Relaxed structures: Y2PdGa

Films of Y2PdGa with (110) faces were cut to different thicknesses. Each has the bulk's composition, and bare surfaces. The in-plane lattice was held at the bulk's, and all atoms relaxed.

Y2PdGa (Fm-3m), relaxed in LDA (our DFT code):
{"group": "Fm-3m", "cell": {"a": 6.939}, "sites": [["Ga", "4b", 0, 0, 0.5], ["Pd", "4a", 0, 0, 0], ["Y", "8c", 0.25, 0.25, 0.25]]}

Y2PdGa (Fm-3m), relaxed in r2SCAN+D3(BJ)-ATM (our DFT code):
{"group": "Fm-3m", "cell": {"a": 7.061}, "sites": [["Ga", "4b", 0, 0, 0.5], ["Pd", "4a", 0, 0, 0], ["Y", "8c", 0.25, 0.25, 0.25]]}

The (110) surface of Y2PdGa (Fm-3m), 5.0 Å film, relaxed in r2SCAN (our DFT code):
8
Lattice="5.0125 0 0 0 7.0887 0 0 0 15.4801" pbc="T T F"
Y 0 1.797 6.399
Y 0 5.292 6.399
Ga 2.506 0 6.593
Pd 2.506 3.544 7.007
Pd 0 0 8.473
Ga 0 3.544 8.887
Y 2.506 1.748 9.081
Y 2.506 5.341 9.081

The (110) surface of Y2PdGa (Fm-3m), 5.0 Å film, relaxed in PBEsol (GPAW):
8
Lattice="4.958 0 0 0 7.0117 0 0 0 15.4801" pbc="T T F"
Y 0 1.782 6.395
Y 0 5.229 6.395
Ga 2.479 0 6.624
Pd 2.479 3.506 7.026
Pd 0 0 8.454
Ga 0 3.506 8.856
Y 2.479 1.723 9.085
Y 2.479 5.288 9.085

The (110) surface of Y2PdGa (Fm-3m), 5.0 Å film, relaxed in LDA (our DFT code):
8
Lattice="4.9065 0 0 0 6.9388 0 0 0 15.4801" pbc="T T F"
Y 0 1.767 6.397
Y 0 5.172 6.397
Ga 2.453 0 6.66
Pd 2.453 3.469 7.054
Pd 0 0 8.426
Ga 0 3.469 8.82
Y 2.453 1.702 9.083
Y 2.453 5.237 9.083

The (110) surface of Y2PdGa (Fm-3m), 5.0 Å film, relaxed in r2SCAN+D3(BJ)-ATM (our DFT code):
8
Lattice="4.9926 0 0 0 7.0606 0 0 0 15.4801" pbc="T T F"
Y 0 1.792 6.389
Y 0 5.269 6.389
Ga 2.496 0 6.602
Pd 2.496 3.53 7.011
Pd 0 0 8.469
Ga 0 3.53 8.878
Y 2.496 1.739 9.091
Y 2.496 5.322 9.091

The (110) surface of Y2PdGa (Fm-3m), 7.4 Å film, relaxed in r2SCAN (our DFT code):
12
Lattice="5.0125 0 0 0 7.0887 0 0 0 17.9602" pbc="T T F"
Ga 2.506 0 6.273
Y 0 1.748 6.478
Y 0 5.341 6.478
Pd 2.506 3.544 6.874
Pd 0 0 8.98
Y 2.506 1.725 8.98
Ga 0 3.544 8.98
Y 2.506 5.363 8.98
Pd 2.506 3.544 11.086
Y 0 1.748 11.482
Y 0 5.341 11.482
Ga 2.506 0 11.687

The (110) surface of Y2PdGa (Fm-3m), 7.4 Å film, relaxed in PBEsol (GPAW):
12
Lattice="4.958 0 0 0 7.0117 0 0 0 17.9602" pbc="T T F"
Ga 2.479 0 6.305
Y 0 1.738 6.496
Y 0 5.274 6.496
Pd 2.479 3.506 6.896
Pd 0 0 8.98
Y 2.479 1.698 8.98
Ga 0 3.506 8.98
Y 2.479 5.314 8.98
Pd 2.479 3.506 11.064
Y 0 1.738 11.464
Y 0 5.274 11.464
Ga 2.479 0 11.655

The (110) surface of Y2PdGa (Fm-3m), 7.4 Å film, relaxed in LDA (our DFT code):
12
Lattice="4.9065 0 0 0 6.9388 0 0 0 17.9602" pbc="T T F"
Ga 2.453 0 6.346
Y 0 1.722 6.522
Y 0 5.216 6.522
Pd 2.453 3.469 6.927
Pd 0 0 8.98
Y 2.453 1.676 8.98
Ga 0 3.469 8.98
Y 2.453 5.263 8.98
Pd 2.453 3.469 11.034
Y 0 1.722 11.438
Y 0 5.216 11.438
Ga 2.453 0 11.615

The (110) surface of Y2PdGa (Fm-3m), 7.4 Å film, relaxed in r2SCAN+D3(BJ)-ATM (our DFT code):
12
Lattice="4.9926 0 0 0 7.0606 0 0 0 17.9602" pbc="T T F"
Ga 2.496 0 6.279
Y 0 1.743 6.475
Y 0 5.317 6.475
Pd 2.496 3.53 6.874
Pd 0 0 8.98
Y 2.496 1.715 8.98
Ga 0 3.53 8.98
Y 2.496 5.345 8.98
Pd 2.496 3.53 11.086
Y 0 1.743 11.485
Y 0 5.317 11.485
Ga 2.496 0 11.681

The (110) surface of Y2PdGa (Fm-3m), 9.9 Å film, relaxed in r2SCAN (our DFT code):
16
Lattice="5.0125 0 0 0 7.0887 0 0 0 20.4403" pbc="T T F"
Y 0 1.805 6.363
Y 0 5.284 6.363
Ga 2.506 0 6.503
Pd 2.506 3.544 6.897
Pd 0 0 8.511
Ga 0 3.544 8.747
Y 2.506 1.736 9.033
Y 2.506 5.353 9.033
Y 0 1.808 11.407
Y 0 5.28 11.407
Ga 2.506 0 11.693
Pd 2.506 3.544 11.929
Pd 0 0 13.543
Ga 0 3.544 13.937
Y 2.506 1.74 14.077
Y 2.506 5.349 14.077

The (110) surface of Y2PdGa (Fm-3m), 9.9 Å film, relaxed in PBEsol (GPAW):
16
Lattice="4.958 0 0 0 7.0117 0 0 0 20.4403" pbc="T T F"
Y 0 1.784 6.383
Y 0 5.228 6.383
Ga 2.479 0 6.553
Pd 2.479 3.506 6.938
Pd 0 0 8.536
Ga 0 3.506 8.745
Y 2.479 1.716 9.055
Y 2.479 5.296 9.055
Y 0 1.79 11.385
Y 0 5.222 11.385
Ga 2.479 0 11.695
Pd 2.479 3.506 11.904
Pd 0 0 13.502
Ga 0 3.506 13.888
Y 2.479 1.722 14.058
Y 2.479 5.29 14.058

The (110) surface of Y2PdGa (Fm-3m), 9.9 Å film, relaxed in LDA (our DFT code):
16
Lattice="4.9065 0 0 0 6.9388 0 0 0 20.4403" pbc="T T F"
Y 0 1.767 6.419
Y 0 5.172 6.419
Ga 2.453 0 6.61
Pd 2.453 3.469 6.988
Pd 0 0 8.54
Ga 0 3.469 8.752
Y 2.453 1.697 9.077
Y 2.453 5.242 9.077
Y 0 1.772 11.363
Y 0 5.166 11.363
Ga 2.453 0 11.688
Pd 2.453 3.469 11.9
Pd 0 0 13.453
Ga 0 3.469 13.831
Y 2.453 1.702 14.021
Y 2.453 5.237 14.021

The (110) surface of Y2PdGa (Fm-3m), 9.9 Å film, relaxed in r2SCAN+D3(BJ)-ATM (our DFT code):
16
Lattice="4.9926 0 0 0 7.0606 0 0 0 20.4403" pbc="T T F"
Y 0 1.797 6.365
Y 0 5.264 6.365
Ga 2.496 0 6.516
Pd 2.496 3.53 6.905
Pd 0 0 8.527
Ga 0 3.53 8.748
Y 2.496 1.73 9.043
Y 2.496 5.331 9.043
Y 0 1.801 11.397
Y 0 5.26 11.397
Ga 2.496 0 11.692
Pd 2.496 3.53 11.914
Pd 0 0 13.535
Ga 0 3.53 13.925
Y 2.496 1.733 14.075
Y 2.496 5.327 14.075

The (110) surface of Y2PdGa (Fm-3m), 12.4 Å film, relaxed in r2SCAN (our DFT code):
20
Lattice="5.0125 0 0 0 7.0887 0 0 0 22.9204" pbc="T T F"
Ga 2.506 0 6.405
Y 0 1.794 6.355
Y 0 5.295 6.355
Pd 2.506 3.544 6.84
Pd 0 0 8.501
Ga 0 3.544 8.834
Y 2.506 1.744 8.982
Y 2.506 5.345 8.982
Ga 2.506 0 11.46
Y 0 1.765 11.46
Pd 2.506 3.544 11.46
Y 0 5.323 11.46
Y 2.506 1.744 13.939
Y 2.506 5.345 13.939
Ga 0 3.544 14.086
Pd 0 0 14.419
Pd 2.506 3.544 16.081
Ga 2.506 0 16.516
Y 0 1.794 16.565
Y 0 5.295 16.565

The (110) surface of Y2PdGa (Fm-3m), 12.4 Å film, relaxed in PBEsol (GPAW):
20
Lattice="4.958 0 0 0 7.0117 0 0 0 22.9204" pbc="T T F"
Y 0 1.774 6.406
Y 0 5.238 6.406
Ga 2.479 0 6.454
Pd 2.479 3.506 6.889
Pd 0 0 8.574
Ga 0 3.506 8.858
Y 2.479 1.725 9.01
Y 2.479 5.287 9.01
Ga 2.479 0 11.46
Y 0 1.752 11.46
Pd 2.479 3.506 11.46
Y 0 5.26 11.46
Y 2.479 1.725 13.91
Y 2.479 5.287 13.91
Ga 0 3.506 14.062
Pd 0 0 14.347
Pd 2.479 3.506 16.031
Ga 2.479 0 16.466
Y 0 1.774 16.515
Y 0 5.238 16.515

The (110) surface of Y2PdGa (Fm-3m), 12.4 Å film, relaxed in LDA (our DFT code):
20
Lattice="4.9065 0 0 0 6.9388 0 0 0 22.9204" pbc="T T F"
Y 0 1.764 6.44
Y 0 5.175 6.44
Ga 2.453 0 6.528
Pd 2.453 3.469 6.949
Pd 0 0 8.542
Ga 0 3.469 8.874
Y 2.453 1.703 9.041
Y 2.453 5.236 9.041
Ga 2.453 0 11.46
Y 0 1.731 11.46
Pd 2.453 3.469 11.46
Y 0 5.207 11.46
Y 2.453 1.703 13.879
Y 2.453 5.236 13.879
Ga 0 3.469 14.047
Pd 0 0 14.378
Pd 2.453 3.469 15.972
Ga 2.453 0 16.392
Y 0 1.764 16.481
Y 0 5.175 16.481

The (110) surface of Y2PdGa (Fm-3m), 12.4 Å film, relaxed in r2SCAN+D3(BJ)-ATM (our DFT code):
20
Lattice="4.9926 0 0 0 7.0606 0 0 0 22.9204" pbc="T T F"
Ga 2.496 0 6.417
Y 0 1.785 6.374
Y 0 5.276 6.374
Pd 2.496 3.53 6.854
Pd 0 0 8.551
Ga 0 3.53 8.847
Y 2.496 1.738 8.995
Y 2.496 5.323 8.995
Ga 2.496 0 11.46
Y 0 1.759 11.46
Pd 2.496 3.53 11.46
Y 0 5.302 11.46
Y 2.496 1.738 13.926
Y 2.496 5.323 13.926
Ga 0 3.53 14.073
Pd 0 0 14.369
Pd 2.496 3.53 16.067
Ga 2.496 0 16.504
Y 0 1.785 16.546
Y 0 5.276 16.546
